Relaxed structures: Mn6IrPt

Biaxial strain was applied to Mn6IrPt in the (0001) plane. Positive strain is tensile. The atoms and the rest of the lattice relaxed, so that the only stress is the imposed one.

Mn6IrPt (P-6m2), +0.5% biaxial strain in the (0001) plane, relaxed in PBE:
{"group": "P-6m2", "cell": {"a": 5.224, "c": 4.028}, "sites": [["Ir", "1f", "2/3", "1/3", 0.5], ["Mn", "3j", 0.3055, 0.1528, 0], ["Mn", "3k", 0.1517, 0.3033, 0.5], ["Pt", "1c", "1/3", "2/3", 0]]}

Mn6IrPt (P-6m2), +1% biaxial strain in the (0001) plane, relaxed in PBE:
{"group": "P-6m2", "cell": {"a": 5.25, "c": 4.017}, "sites": [["Ir", "1f", "2/3", "1/3", 0.5], ["Mn", "3j", 0.3047, 0.1524, 0], ["Mn", "3k", 0.1512, 0.3024, 0.5], ["Pt", "1c", "1/3", "2/3", 0]]}

Mn6IrPt (P-6m2), +1.5% biaxial strain in the (0001) plane, relaxed in PBE:
{"group": "P-6m2", "cell": {"a": 5.276, "c": 4.006}, "sites": [["Ir", "1f", "2/3", "1/3", 0.5], ["Mn", "3j", 0.304, 0.152, 0], ["Mn", "3k", 0.1507, 0.3014, 0.5], ["Pt", "1c", "1/3", "2/3", 0]]}

Mn6IrPt (P-6m2), +1.5% biaxial strain in the (0001) plane, other dimensions held, relaxed in PBE:
{"group": "P-6m2", "cell": {"a": 5.276, "c": 4.04}, "sites": [["Ir", "1f", "2/3", "1/3", 0.5], ["Mn", "3j", 0.304, 0.152, 0], ["Mn", "3k", 0.1508, 0.3016, 0.5], ["Pt", "1c", "1/3", "2/3", 0]]}
